Tetragonal LiYH2F2 from first principles

This crystal was derived from NaYH2Cl2 (P4mm; itself made from SrHCl by substitution) by replacing Cl by F, then replacing Na by Li.

The geometry is from PBEsol (Quantum ESPRESSO, 45 Ry cutoff) under symmetry constraints. Single-point runs followed with G0W0@PBE (VASP). Values from the machine-learned potential PET-MAD-S 1.6 follow a separate relaxation.

Computing times, on virtual CPUs of a shared server
Method | k-points | One run
PBEsol (Quantum ESPRESSO) | 7×7×4 | 34 s on 1 CPU
rSCAN (GPAW) | 7×7×4 | not given
HSE06 (VASP) | 4×4×2 | not given
G0W0@PBE (VASP) | 3×3×2 | not given
PET-MAD-S 1.6 | n/a | under 1 s on 1 CPU
One run is the wall time to compute the 6-atom cell from scratch, at fixed geometry with those k-points, plus any analysis of its bands, orbitals and charges, which differs between methods.

A machine-learned potential finds that this structure, once disturbed, distorts and gains at least 75 meV per atom. The G0W0@PBE k-mesh misses a band edge, which was reached by a step of 0.19 eV along the PBEsol bands. In PBEsol, the valence edge lies off the points of symmetry and was only roughly located, which at times puts the hole mass 10% or more off.

The crystal is tetragonal (P4mm). Its primitive cell in POSCAR format:
LiYH2F2
1.0
3.3543 0 0
0 3.3543 0
0 0 5.4205
H Li F Y
2 1 2 1
Direct
0.5 0 0.9953
0 0.5 0.9953
0.5 0.5 0.2374
0.5 0.5 0.6351
0 0 0.3718
0 0 0.7649

Property | Method and value
Band gap (eV) | PBEsol gives 4.06, G0W0@PBE gives 6.54
Formation energy (eV/atom) | PBEsol gives −2.031, PET-MAD-S 1.6 gives −2.173
Volume per atom (Å³) | PBEsol gives 10.16, PET-MAD-S 1.6 gives 10.37
Harmonic-mean hole mass (m_e) | PBEsol gives 2.22
Long-wavelength refractive index | PBEsol gives 1.86
Highest TO phonon at Γ (cm⁻¹) | PBEsol gives 1331, PET-MAD-S 1.6 gives 1393

In PBEsol the gap is indirect; the valence edge is mainly H s and Y d; the conduction edge is mainly Y d.

At 0 K, PBEsol finds it unstable, with imaginary vibration at the zone centre (down to 129i cm⁻¹).